Relaxed structures: Pb3C2Ge

Films of Pb3C2Ge with (11-20) faces were cut to different thicknesses. Each has the bulk's composition, and bare surfaces. Indices refer to the conventional cell of the ordered crystal (P3m1). The in-plane lattice was held at the bulk's, and all atoms relaxed.

The (11-20) surface of Pb3C2Ge (P3m1), 6.0 Å film, relaxed in PBE (GPAW):
18
Lattice="10.2712 0 0 0 6.8841 0 0 0 16.9856" pbc="T T F"
Pb 2.826 2.995 5.893
Ge 3.27 5.976 6.129
Pb 6.222 6.455 6.573
Pb 9.177 1.049 6.783
C 1.608 2.677 7.85
C 6.897 1.568 7.856
Ge 3.485 1.463 8.493
Pb 4.73 4.014 8.493
Pb 8.689 4.338 8.493
C 6.613 5.174 8.493
Pb 1.722 5.933 8.493
C 9.771 6.479 8.493
C 6.897 1.568 9.13
C 1.608 2.677 9.136
Pb 9.177 1.049 10.202
Pb 6.222 6.455 10.413
Ge 3.27 5.976 10.857
Pb 2.826 2.995 11.092
